Relaxed structures from a DFT study of interstitial Mg in BeO (P63mc)

They can include metastable forms and reference structures, such as a clean host or a free molecule. Learned potentials proposed many of the starting structures, and made any amorphous part.

A periodic cell (Be52MgO52, charge -4), relaxed in r2SCAN with forces of up to 0.30 eV/Å left:
105
Lattice="6.7271 6.991 0 -2.6908 9.3213 0 4.0363 2.3303 8.741" pbc="T T T"
Be 1.326 8.545 0.018
Be 3.967 8.552 0.029
Be 2.64 10.879 0.05
Be 4.013 13.2 0.004
Be -0.015 1.519 0.071
Be -0.02 6.251 0.068
Be 0.005 10.85 0.065
Be 5.305 10.897 0.121
O 5.442 6.247 1.5
O 2.661 6.278 1.558
O -1.287 8.559 1.601
O 4.011 8.578 1.636
O 1.355 13.171 1.558
O 4.023 13.201 1.616
O 1.36 3.915 1.671
O -0.004 6.252 1.692
O 6.779 8.543 1.657
O 1.359 8.562 1.671
O 0.011 10.869 1.7
O 2.66 10.905 1.674
O 5.352 10.903 1.716
Be 4.024 5.444 1.88
Be 5.388 7.847 2.071
Be 4.105 14.745 2.054
Be 2.688 3.149 2.207
Be 1.373 5.448 2.212
Be 0.027 7.777 2.22
Be 2.719 7.77 2.243
Be -1.328 10.098 2.201
Be 1.354 10.116 2.235
Be 6.755 10.14 2.192
Be 2.676 12.475 2.24
Be 4.02 10.133 2.281
Be 5.379 12.449 2.282
O 4.066 5.475 3.325
O 5.463 7.911 3.598
O 4.202 14.787 3.582
O 2.678 3.122 3.838
O 1.401 5.452 3.849
Be 5.456 6.269 3.831
O 2.715 7.762 3.841
O 8.092 7.771 3.83
O 4.025 10.269 3.819
O 5.519 12.409 3.82
O 2.641 12.505 3.837
O 0.049 7.795 3.853
O 1.357 10.126 3.859
O 6.761 10.112 3.852
Be 6.711 8.567 4.317
Be 5.355 10.93 4.328
Be 5.384 15.522 4.327
Be 1.39 3.93 4.363
Be 4.103 4.237 4.435
Be 2.991 6.107 4.442
Be 1.418 8.546 4.386
Be 0.006 10.915 4.358
Be 2.737 10.955 4.372
Be 6.747 13.188 4.355
Be 4.18 7.792 4.628
Be 3.448 13.72 4.614
Be 4.826 5.906 5.363
O 9.283 8.433 6.013
O 6.659 8.525 6.008
O 1.268 8.621 6.026
O 2.717 10.8 6.034
O 5.361 10.858 6.027
O 6.553 13.206 6.03
O 5.296 15.485 6.002
O 3.985 8.53 6.118
O 8.04 10.885 6.065
O 3.961 13.154 6.112
O 3.952 3.383 6.241
O 2.213 6.422 6.248
Be 7.966 7.692 6.518
Be 1.311 10.124 6.518
Be 4.03 10.058 6.52
Be 6.681 10.091 6.532
Be 5.282 12.407 6.531
Be 6.682 14.754 6.522
Be 5.305 7.738 6.617
Be 2.582 7.824 6.633
Be 9.306 9.913 6.59
Be 2.66 12.318 6.618
Be 7.832 12.49 6.622
Be 3.956 14.704 6.615
Mg 3.507 5.148 6.657
O 5.331 6.192 6.81
O 8.021 7.739 8.181
O 4.023 10.116 8.219
O 6.692 10.114 8.185
O 9.321 10.082 8.249
O 5.362 12.404 8.238
O 6.728 14.748 8.177
O 8.063 17.097 8.176
O 6.802 5.345 8.309
O 2.672 7.805 8.298
O 5.335 7.885 8.308
O 2.693 12.417 8.281
O 7.978 12.417 8.287
O 3.885 5.382 8.498
Be 5.328 6.2 8.505
Be 9.401 8.536 8.672
Be 6.665 8.582 8.723
Be 2.703 10.881 8.733
Be 5.375 15.479 8.724

A periodic cell (Be52MgO52, charge -4), relaxed in r2SCAN with forces of up to 0.26 eV/Å left:
105
Lattice="6.7271 6.991 0 -2.6908 9.3213 0 4.0363 2.3303 8.741" pbc="T T T"
Be 2.719 6.221 0.018
Be -1.326 8.535 0.017
Be 4.058 8.544 0.04
Be 1.388 8.559 0.023
Be 2.716 10.841 0.013
Be 4.034 13.173 0.023
Be -0.006 1.544 0.063
O 1.382 3.904 1.637
O 4.026 3.915 1.573
O 0.09 6.242 1.59
O 5.374 6.252 1.605
O -1.238 8.568 1.597
O 2.736 10.845 1.618
O 5.427 10.842 1.607
O 2.741 6.238 1.657
O 1.398 8.54 1.668
O 6.744 8.545 1.684
O 4.064 8.568 1.682
O 4.077 13.201 1.698
O 0.055 10.908 1.785
Be 2.579 12.36 2.099
Be 5.566 12.357 2.086
Be 4.095 14.937 2.053
Be 2.72 3.086 2.214
Be 1.419 5.434 2.188
Be 4.071 5.445 2.19
Be 0.061 7.78 2.178
Be 2.731 7.794 2.221
Be 1.341 10.125 2.248
Be 4.071 10.129 2.244
Be -1.251 10.161 2.187
Be 5.41 7.796 2.262
Be 6.784 10.095 2.255
O 4.167 15.151 3.546
O 2.442 12.323 3.614
O 5.755 12.322 3.604
O 1.48 5.459 3.823
O 4.077 5.478 3.804
O 0.054 7.752 3.816
O 6.89 10.054 3.808
Mg 4.125 13.268 3.81
O 2.726 3.154 3.877
O 2.74 7.794 3.86
O 8.143 7.833 3.853
O 5.393 7.854 3.861
O 1.319 10.038 3.86
O 4.066 10.154 3.853
Be 0.067 10.904 4.348
Be 6.849 13.178 4.346
Be 5.452 15.629 4.3
Be 1.385 3.866 4.359
Be 4.138 3.925 4.441
Be 2.784 6.237 4.372
Be 1.381 8.573 4.38
Be 4.094 8.631 4.402
Be 6.758 8.6 4.356
Be 5.5 6.067 4.526
Be 2.968 11.177 4.604
Be 5.03 11.332 4.681
O 3.219 14.009 5.248
Be 3.981 12.806 5.855
O 2.76 6.223 6.03
O 1.319 8.476 6.042
O 6.76 8.572 6.039
O 8.102 10.871 6.042
O 6.948 13.175 6.003
O 5.412 15.571 5.958
O 3.925 3.836 6.11
O 5.261 6.501 6.148
O 9.386 8.526 6.059
O 4.016 8.655 6.053
O 2.5 10.688 6.138
O 5.51 10.812 6.13
Be 4.066 14.7 6.4
Be 2.722 7.788 6.543
Be 8.052 7.759 6.531
Be 6.699 14.688 6.514
Be 2.659 3.082 6.583
Be 4.124 5.453 6.565
Be 5.366 7.917 6.591
Be 1.239 9.987 6.584
Be 6.793 10.086 6.567
Be 4.016 10.233 6.585
Be 8.194 12.407 6.558
Be 5.61 12.455 6.552
Be 2.478 12.213 6.71
Be 4.039 13.086 7.859
O 6.714 5.446 8.139
O 4.063 5.425 8.233
O 8.066 7.748 8.193
O 2.715 7.77 8.219
O 5.408 7.826 8.249
O 4.06 10.127 8.229
O 9.392 10.083 8.245
O 5.505 12.374 8.238
O 8.134 12.415 8.213
O 6.734 14.727 8.204
O 6.779 10.086 8.251
O 2.556 12.351 8.322
O 8.036 17.027 8.267
Be 5.423 6.197 8.715
Be 9.394 8.535 8.736
Be 4.08 8.58 8.724
Be 9.464 13.181 8.736
Be 5.34 15.489 8.691

A periodic cell (Be112MgO112, charge +2), relaxed in r2SCAN:
225
Lattice="-1.3454 11.6517 -4.3705 -9.4179 6.991 4.3705 9.4179 -2.3303 8.741" pbc="T T T"
O -1.347 8.521 -2.657
O 0.008 10.883 -2.683
O -4.037 13.207 -2.704
O -2.693 10.908 -2.585
Be -1.332 10.102 -2.136
Be -2.693 12.462 -2.121
O -0.005 3.099 -0.533
O -1.345 5.428 -0.532
O -2.695 7.755 -0.508
O -0.006 7.755 -0.518
O -4.046 10.091 -0.502
O -1.34 10.09 -0.502
O 1.347 10.094 -0.526
O -5.382 12.435 -0.518
O -2.692 12.445 -0.486
O -6.734 14.762 -0.534
Be 0.004 1.557 0.013
Be -1.347 3.878 0.006
Be -2.683 6.202 0.014
Be -0.006 6.202 0.009
Be -4.038 8.536 0.018
Be -1.351 8.533 0.018
Be 1.311 8.543 0.007
Be -5.386 10.877 0.008
Be -2.692 10.865 0.007
Be 0 10.872 0.007
Be -6.734 13.205 -0.005
Be -4.046 13.21 0.006
Be -8.07 15.543 0
Be -9.431 17.866 0.026
O 2.702 6.216 1.643
O 3.976 8.577 1.558
O 2.693 10.878 1.648
O -6.739 13.199 1.645
O -8.088 15.534 1.647
O -0.004 1.556 1.667
O -4.038 3.878 1.654
O -1.346 3.877 1.659
O 1.345 3.883 1.655
O -5.377 6.204 1.651
O -2.688 6.201 1.661
O 0.002 6.204 1.657
O -6.733 8.546 1.652
O -4.041 8.532 1.66
O -1.346 8.532 1.661
O 1.341 8.538 1.652
O -8.08 10.869 1.652
O -5.39 10.871 1.655
O -2.693 10.862 1.655
O 0.005 10.869 1.654
O -9.42 13.198 1.652
O -4.046 13.208 1.677
O -1.34 13.208 1.676
O -5.389 15.532 1.661
Be -2.693 12.402 2.139
Be -4.063 14.754 2.13
Be 1.344 0.779 2.2
Be -2.694 3.109 2.19
Be 0 3.109 2.191
Be 2.683 3.103 2.184
Be -4.033 5.43 2.188
Be -1.344 5.428 2.189
Be 1.341 5.432 2.184
Be 4.01 5.433 2.199
Be -5.386 7.761 2.186
Be -2.693 7.756 2.186
Be -0.002 7.757 2.187
Be 2.675 7.763 2.189
Be -6.736 10.094 2.188
Be -4.049 10.081 2.174
Be -1.337 10.08 2.173
Be 1.349 10.092 2.184
Be 4.033 10.112 2.19
Be -8.082 12.418 2.186
Be -5.409 12.412 2.165
Be 0.024 12.411 2.164
Be -9.414 14.739 2.217
Be -6.759 14.748 2.157
Be -8.079 17.089 2.193
O 4.031 0.785 3.831
O 2.693 3.111 3.837
O 5.384 3.11 3.826
O -6.747 5.438 3.826
O -4.045 5.434 3.838
O -1.345 5.43 3.846
O 1.354 5.437 3.836
O 4.042 5.443 3.839
O -8.083 7.757 3.832
O -5.393 7.758 3.832
O -2.693 7.761 3.835
O 0.008 7.76 3.834
O 2.707 7.77 3.828
O -6.737 10.088 3.839
O -4.051 10.078 3.826
O -1.334 10.078 3.826
O 1.353 10.09 3.836
O 4.043 10.09 3.831
O -8.077 12.419 3.838
O -5.397 12.409 3.824
O -2.692 12.382 3.805
O 0.014 12.408 3.822
O -6.767 14.751 3.806
O 1.343 0.78 3.852
O -2.693 3.111 3.854
O 0.001 3.111 3.855
O -4.065 14.756 3.92
O 5.404 7.775 4.046
Be -2.692 10.79 4.318
Be -4.045 13.081 4.268
Be -1.338 13.08 4.268
Be -5.549 15.627 4.273
Be 4.015 -0.75 4.369
Be 0.007 1.557 4.377
Be 2.691 1.555 4.365
Be 5.378 1.555 4.369
Be -4.046 3.887 4.36
Be -1.346 3.884 4.362
Be 1.353 3.888 4.36
Be 4.037 3.878 4.369
Be -5.397 6.212 4.363
Be -2.697 6.212 4.355
Be 0.004 6.214 4.356
Be 2.687 6.223 4.37
Be -6.736 8.533 4.371
Be -4.048 8.519 4.361
Be -1.339 8.521 4.362
Be 1.354 8.539 4.368
Be 4.047 8.546 4.396
Be -5.4 10.845 4.365
Be 0.016 10.844 4.365
Be -8.08 10.867 4.374
Be 2.697 10.867 4.372
Be 5.375 10.879 4.383
Be -6.751 13.195 4.362
Be 5.298 6.211 4.497
Be 6.726 8.637 4.593
Be -4.159 14.798 5.637
Be -1.225 14.797 5.636
O -2.692 15.544 5.879
O 6.731 -0.788 6.011
O 2.698 1.55 6.015
O 5.385 1.55 6.018
O 1.351 3.883 6.032
O 4.045 3.882 6.014
O 6.73 3.883 6.013
O -5.395 6.21 6.012
O -2.696 6.213 6.005
O 0.007 6.214 6.006
O 2.702 6.219 6.017
O -6.733 8.547 6.023
O -4.049 8.525 6.015
O -1.339 8.525 6.016
O 1.345 8.546 6.019
O -2.693 10.782 5.977
O -5.375 10.881 6.021
O -0.01 10.88 6.021
O 2.688 10.877 6.022
O -3.999 13.206 5.967
O -1.384 13.205 5.967
O 1.332 13.205 6.013
O -1.346 3.873 6.066
O 5.38 6.193 6.085
O 4.023 8.556 6.057
Be 0.025 3.103 6.5
Be 2.719 3.095 6.528
Be -4.049 5.458 6.521
Be -1.345 5.474 6.511
Be 1.355 5.46 6.525
Be -5.397 7.759 6.549
Be -2.696 7.764 6.544
Be 0.009 7.766 6.547
Be -2.693 12.211 6.458
Be 4.044 0.775 6.554
Be 6.727 0.781 6.558
Be 5.389 3.102 6.556
Be 8.073 3.1 6.561
Be 4.028 5.424 6.584
Be 6.726 5.416 6.604
Be 2.69 7.777 6.565
Be 5.363 7.774 6.606
Be -4.066 10.049 6.553
Be -1.319 10.05 6.554
Be 1.352 10.095 6.555
Be 4.032 10.103 6.572
Be 0.025 12.422 6.571
Be 2.695 12.425 6.554
Mg -2.691 14.189 7.241
O 8.071 -1.564 8.22
O 4.042 0.77 8.205
O 6.728 0.768 8.206
O 2.73 3.097 8.175
O 5.395 3.099 8.205
O 4.029 5.429 8.222
O -4.05 5.471 8.172
O -1.347 5.477 8.162
O 1.356 5.47 8.175
O -2.694 7.776 8.199
O 0 7.776 8.202
O 2.688 7.774 8.214
O -1.349 10.1 8.198
O 1.34 10.1 8.204
O -2.692 12.445 8.157
O -0.006 12.431 8.21
O 0.028 3.104 8.291
O -1.37 14.764 8.418
Be -1.346 3.975 8.552
Be 1.513 3.974 8.644
Be 2.713 1.541 8.732
Be 5.388 1.548 8.743
Be 4.073 3.877 8.746
Be -2.705 6.245 8.728
Be 0.011 6.246 8.73
Be 2.707 6.24 8.748
Be -1.347 8.546 8.742
Be 1.345 8.551 8.743
Be -2.69 10.858 8.746
Be 0.002 10.866 8.747
Be -1.263 13.2 8.868
O 1.404 3.914 10.299
O -0.007 6.202 10.383
O -1.347 8.539 10.389
Be 2.706 3.101 10.929
Be 1.346 5.45 10.932
Be -1.347 5.472 10.942
Be -0.002 7.771 10.93

A periodic cell (Be112MgO112), relaxed in r2SCAN:
225
Lattice="-1.3454 11.6517 -4.3705 -9.4179 6.991 4.3705 9.4179 -2.3303 8.741" pbc="T T T"
O 0.198 10.972 -2.821
O -1.31 8.333 -2.736
O -4.089 13.269 -2.719
O -3.148 11.023 -2.376
Mg -1.426 10.175 -2.302
Be -2.802 12.509 -2.102
O 0.007 3.104 -0.528
O -1.342 5.429 -0.538
O -2.703 7.768 -0.528
O 0.003 7.763 -0.525
O 1.344 10.101 -0.54
O -5.389 12.429 -0.511
O -2.702 12.473 -0.456
O -6.708 14.753 -0.535
O -4.131 10.074 -0.358
O -1.366 10.11 -0.386
Be 0.036 1.56 0.001
Be -1.344 3.875 0.001
Be -2.681 6.208 0
Be 0 6.214 0.001
Be -1.347 8.546 0.028
Be 1.339 8.548 -0.004
Be -0.003 10.872 0.033
Be 2.692 10.869 0.001
Be -6.737 13.212 0.01
Be -4.05 13.225 0.039
Be -8.066 15.528 -0.019
Be -4.045 8.517 0.056
Be -5.447 10.898 0.097
Be -2.714 10.891 0.066
O -4.041 3.905 1.647
O -5.344 6.229 1.625
O -2.675 6.216 1.65
O 1.335 8.549 1.649
O -6.696 8.561 1.641
O -8.059 15.539 1.644
O -0.021 1.515 1.66
O -1.344 3.882 1.654
O 1.34 3.876 1.658
O 0.001 6.212 1.652
O 2.678 6.215 1.654
O -4.025 8.534 1.687
O -1.348 8.534 1.676
O 4.028 8.541 1.653
O -8.072 10.861 1.662
O -5.403 10.896 1.709
O -2.703 10.887 1.7
O 0.014 10.881 1.675
O 2.697 10.87 1.654
O -9.392 13.158 1.655
O -6.728 13.207 1.663
O -4.045 13.217 1.68
O -1.335 13.208 1.666
O -5.371 15.539 1.658
Be 1.396 0.803 2.171
Be -2.71 3.139 2.187
Be -0.006 3.095 2.19
Be 2.698 3.117 2.187
Be -4.017 5.449 2.182
Be -1.338 5.436 2.186
Be 1.334 5.433 2.185
Be 4.016 5.428 2.162
Be -5.365 7.768 2.195
Be -2.682 7.761 2.209
Be -0.006 7.766 2.19
Be 2.667 7.77 2.183
Be -6.731 10.101 2.207
Be -4.041 10.101 2.211
Be -1.343 10.1 2.193
Be 1.349 10.098 2.194
Be 4.036 10.09 2.191
Be -8.067 12.412 2.192
Be -5.389 12.447 2.217
Be -2.693 12.437 2.2
Be 0.013 12.43 2.188
Be -9.392 14.707 2.178
Be -6.724 14.765 2.183
Be -4.034 14.765 2.197
Be -8.013 17.1 2.169
O 1.343 0.768 3.831
O 4.039 0.77 3.837
O -2.693 3.115 3.844
O -0.001 3.103 3.839
O 2.682 3.092 3.837
O 5.377 3.096 3.834
O -6.58 5.436 3.797
O -3.986 5.442 3.834
O -1.335 5.432 3.837
O 1.33 5.429 3.836
O 3.979 5.386 3.818
O 5.164 7.692 3.846
O -8.017 7.806 3.798
O -5.359 7.776 3.844
O -0.021 7.765 3.839
O 2.613 7.763 3.833
O -6.72 10.111 3.848
O -1.342 10.1 3.844
O 1.344 10.098 3.844
O 4.032 10.087 3.848
O -8.071 12.424 3.844
O -2.694 12.434 3.84
O 0.015 12.429 3.825
O -6.728 14.76 3.838
O -4.031 14.765 3.85
O -2.685 7.766 3.854
O -4.036 10.101 3.853
O -5.383 12.441 3.858
Be 7.289 8.528 3.997
Be 5.306 6.099 4.254
Be -7.851 6.254 4.293
Be -1.334 13.189 4.339
Be 2.689 1.539 4.362
Be 5.384 1.544 4.37
Be 0.003 1.558 4.39
Be 4.023 3.85 4.362
Be -4.029 3.891 4.374
Be -1.346 3.882 4.373
Be 1.34 3.877 4.366
Be -5.304 6.217 4.373
Be -2.665 6.213 4.38
Be -0.007 6.213 4.37
Be 2.656 6.212 4.362
Be -4.024 8.55 4.38
Be -1.352 8.549 4.377
Be 1.299 8.548 4.377
Be 3.915 8.547 4.383
Be -6.693 8.569 4.371
Be 5.399 10.839 4.378
Be -8.069 10.877 4.379
Be -5.377 10.883 4.377
Be -2.687 10.876 4.369
Be 0.001 10.88 4.374
Be 2.685 10.883 4.378
Be -6.735 13.211 4.376
Be -4.036 13.211 4.377
Be -5.386 15.536 4.375
Be -2.686 15.53 4.374
Be 6.123 7.729 5.154
O 6.735 -0.792 6.027
O 5.383 1.54 6.021
O 2.701 1.551 6.008
O -1.34 3.882 6.027
O 1.349 3.882 6.016
O 4.048 3.898 6.008
O 6.708 3.857 6.015
O -5.317 6.219 6.025
O -2.669 6.213 6.032
O -0.003 6.214 6.019
O 2.681 6.22 6.014
O 5.403 6.31 5.993
O -4.027 8.547 6.028
O -1.36 8.548 6.027
O 1.288 8.548 6.028
O -6.696 8.58 6.021
O -5.378 10.879 6.022
O -2.691 10.872 6.013
O -0.006 10.876 6.02
O 2.665 10.893 6.028
O -4.046 13.205 6.025
O -1.333 13.177 5.961
O 1.352 13.216 6.004
O 3.878 8.562 6.057
O -2.669 15.512 6.052
Be -1.203 14.734 6.37
Be 2.703 3.103 6.534
Be 8.08 3.097 6.55
Be 1.341 5.438 6.539
Be 4.021 5.447 6.542
Be -2.682 12.424 6.523
Be 4.04 0.77 6.553
Be 6.731 0.765 6.559
Be 0.004 3.106 6.555
Be 5.384 3.091 6.55
Be -4.008 5.438 6.566
Be -1.337 5.433 6.56
Be 6.756 5.391 6.56
Be -5.363 7.77 6.558
Be -2.689 7.767 6.563
Be -0.032 7.769 6.561
Be 2.594 7.773 6.574
Be -4.03 10.097 6.554
Be -1.347 10.102 6.558
Be 1.324 10.106 6.565
Be 3.992 10.129 6.572
Be 0.006 12.429 6.57
Be 2.687 12.443 6.557
Be -4.066 14.748 6.566
Be 5.095 7.861 6.849
O -0.931 14.744 7.905
O 8.152 -1.583 8.168
O 4.046 0.773 8.203
O 6.739 0.752 8.205
O 0.011 3.113 8.204
O 2.719 3.103 8.168
O 5.396 3.098 8.197
O -4.028 5.434 8.216
O -1.338 5.429 8.215
O 4.043 5.438 8.187
O 1.356 5.453 8.173
O -2.69 7.76 8.214
O -0.013 7.766 8.209
O 2.66 7.771 8.228
O -1.347 10.095 8.21
O 1.344 10.092 8.213
O -2.725 12.409 8.158
O 0.02 12.418 8.193
Be 5.392 1.545 8.738
Be 2.701 1.556 8.73
Be 1.389 3.903 8.675
Be 4.055 3.879 8.721
Be -2.687 6.209 8.745
Be 0.009 6.215 8.727
Be 2.695 6.22 8.736
Be -1.349 8.545 8.746
Be -2.684 10.867 8.731
Be -0.001 10.895 8.741
Be 1.322 8.549 8.754
Be -1.453 13.346 8.756
O 1.438 3.93 10.274
O 0.02 6.213 10.371
O -1.347 8.532 10.396
Be 2.745 3.114 10.89
Be -1.323 5.445 10.896
Be 1.383 5.453 10.885
Be 0.002 7.762 10.928

A periodic cell (Be112MgO112, charge -2), relaxed in r2SCAN:
225
Lattice="-1.3454 11.6517 -4.3705 -9.4179 6.991 4.3705 9.4179 -2.3303 8.741" pbc="T T T"
O -1.334 8.385 -2.753
O 0.36 10.984 -2.654
O -4.097 13.271 -2.722
Mg -1.387 10.297 -2.396
O -3.188 11.006 -2.429
Be -2.81 12.49 -2.117
O -0.001 3.21 -0.557
O -1.364 5.458 -0.541
O -2.713 7.776 -0.533
O -0.004 7.773 -0.537
O 1.379 10.079 -0.492
O -5.386 12.419 -0.52
O -2.711 12.456 -0.462
O -6.679 14.747 -0.536
O -4.133 10.064 -0.384
O -1.364 10.12 -0.425
Be -1.319 3.863 -0.019
Be -2.692 6.216 -0.007
Be -0.007 6.218 -0.019
Be -4.056 8.513 0.047
Be 1.34 8.535 -0.003
Be -1.351 8.559 -0.009
Be -2.714 10.878 0.04
Be 0.006 10.863 0.014
Be 2.703 10.863 0.016
Be -6.738 13.207 -0.003
Be -4.054 13.217 0.025
Be -1.346 13.207 0.008
Be -8.081 15.536 -0.027
Be -5.445 10.886 0.076
Be 0.042 0.955 0.213
O -4.048 3.906 1.645
O -5.362 6.227 1.639
O -2.687 6.216 1.647
O -0.007 6.211 1.645
O -6.69 8.564 1.623
O -0.01 1.53 1.749
O -1.351 3.887 1.651
O 1.343 3.884 1.657
O 2.676 6.214 1.652
O -4.03 8.532 1.68
O -1.354 8.536 1.66
O 1.326 8.539 1.652
O 4.014 8.543 1.652
O -8.068 10.862 1.652
O -5.399 10.892 1.693
O -2.708 10.878 1.684
O 0.005 10.871 1.669
O 2.69 10.871 1.665
O -9.403 13.159 1.653
O -6.726 13.2 1.654
O -4.049 13.213 1.668
O -1.344 13.201 1.663
O -8.044 15.527 1.657
O -5.364 15.53 1.657
Be -9.413 14.734 2.138
Be 1.438 0.801 2.222
Be -2.71 3.138 2.177
Be -0.005 3.092 2.165
Be 2.695 3.123 2.181
Be -4.035 5.447 2.185
Be -1.348 5.429 2.173
Be 1.328 5.428 2.174
Be 4.015 5.43 2.164
Be -5.377 7.764 2.202
Be -2.687 7.76 2.195
Be -0.018 7.76 2.178
Be 2.659 7.765 2.184
Be -6.738 10.099 2.205
Be -4.048 10.096 2.201
Be -1.351 10.094 2.18
Be 1.34 10.092 2.189
Be 4.033 10.092 2.196
Be -8.076 12.411 2.191
Be -5.394 12.44 2.206
Be -2.704 12.428 2.185
Be 0.007 12.42 2.18
Be -6.726 14.753 2.179
Be -4.035 14.759 2.192
Be -7.938 17.078 2.212
O 4.039 0.763 3.842
O -2.684 3.11 3.84
O -0.004 3.107 3.845
O 2.677 3.089 3.841
O 5.368 3.088 3.832
O -6.594 5.432 3.832
O -3.987 5.437 3.832
O -1.342 5.43 3.831
O 1.315 5.424 3.832
O 3.955 5.373 3.819
O 5.058 7.674 3.841
O -7.926 7.848 3.754
O -5.338 7.779 3.846
O -2.686 7.764 3.844
O -0.041 7.761 3.832
O 2.568 7.755 3.83
O -6.708 10.132 3.841
O -4.039 10.1 3.844
O -1.354 10.095 3.833
O 1.328 10.093 3.837
O 3.997 10.089 3.847
O -8.064 12.45 3.84
O -5.381 12.443 3.848
O -2.708 12.421 3.819
O 0.011 12.418 3.812
O -6.719 14.757 3.841
O -4.035 14.758 3.839
O 1.357 0.779 3.876
Be 7.524 8.528 4.137
Be 5.28 6.103 4.278
Be -1.343 13.17 4.323
Be 2.696 1.54 4.378
Be 5.38 1.542 4.371
Be 4.015 3.845 4.362
Be -4.026 3.886 4.369
Be -1.344 3.878 4.366
Be 1.332 3.871 4.363
Be -5.337 6.208 4.38
Be -2.674 6.208 4.372
Be -0.018 6.208 4.365
Be 2.639 6.204 4.36
Be -8.066 6.319 4.423
Be -4.025 8.545 4.376
Be -1.363 8.546 4.373
Be 1.274 8.544 4.373
Be -6.684 8.581 4.364
Be 3.864 8.55 4.382
Be 5.405 10.841 4.354
Be -8.105 10.861 4.358
Be -5.384 10.888 4.37
Be -2.697 10.87 4.364
Be -0.009 10.874 4.372
Be 2.672 10.884 4.377
Be -6.737 13.209 4.37
Be -4.039 13.211 4.374
Be -5.383 15.532 4.378
Be -2.69 15.523 4.377
Be 6.093 7.816 5.023
O -1.352 13.124 5.913
O 6.715 -0.785 6.011
O 5.374 1.545 6.02
O 2.698 1.55 6.021
O -1.342 3.878 6.022
O 1.343 3.875 6.015
O 4.035 3.885 6.01
O 6.701 3.867 6.01
O -5.257 6.215 6.035
O -2.654 6.208 6.026
O -0.007 6.206 6.016
O 2.662 6.207 6.011
O 5.347 6.275 6.008
O -4.021 8.547 6.026
O -1.363 8.54 6.022
O 1.273 8.538 6.021
O -6.675 8.602 6.028
O -5.377 10.884 6.019
O -2.701 10.857 6.005
O -0.012 10.853 6.003
O 2.654 10.892 6.024
O -4.054 13.204 6.018
O 1.344 13.221 6.003
O -2.687 15.498 6.019
O 3.847 8.553 6.052
Be -1.237 14.687 6.362
Be 2.695 3.099 6.544
Be 8.073 3.099 6.55
Be 1.331 5.43 6.543
Be 4.009 5.433 6.545
Be 6.747 5.423 6.548
Be -2.688 12.414 6.516
Be 4.038 0.771 6.562
Be 6.731 0.767 6.559
Be -0.001 3.099 6.552
Be 5.382 3.097 6.551
Be -3.984 5.429 6.564
Be -1.335 5.427 6.561
Be -5.36 7.762 6.553
Be -2.691 7.763 6.559
Be -0.038 7.762 6.563
Be 2.579 7.762 6.572
Be -4.036 10.094 6.553
Be -1.349 10.099 6.554
Be 1.317 10.099 6.566
Be 3.989 10.12 6.561
Be 0.006 12.419 6.596
Be 2.674 12.447 6.564
Be -4.062 14.756 6.588
Be 5.093 7.807 6.804
O -0.907 14.524 7.826
O 8.037 -1.583 8.128
O -2.771 12.385 8.143
O 4.033 0.776 8.206
O 6.72 0.769 8.197
O 0.005 3.101 8.191
O 2.705 3.099 8.172
O 5.379 3.104 8.199
O -4.019 5.428 8.217
O -1.342 5.424 8.209
O 1.343 5.447 8.173
O 4.028 5.425 8.191
O -2.697 7.757 8.206
O -0.02 7.757 8.205
O 2.658 7.753 8.218
O 1.363 10.05 8.206
O -1.352 10.086 8.2
O 0.145 12.312 8.161
Be 5.389 1.547 8.739
Be 2.689 1.556 8.744
Be 1.375 3.898 8.691
Be 4.036 3.873 8.739
Be -2.686 6.206 8.748
Be -0.001 6.21 8.748
Be 2.688 6.21 8.739
Be -1.353 8.543 8.748
Be -2.683 10.871 8.728
Be 0.019 10.881 8.733
Be 1.324 8.531 8.759
Be -1.726 13.525 8.781
O 1.41 3.929 10.277
O 0.007 6.21 10.373
O -1.36 8.536 10.383
Be -1.337 5.43 10.919
Be 1.377 5.459 10.903
Be 2.695 3.12 10.954
Be -0.003 7.755 10.98
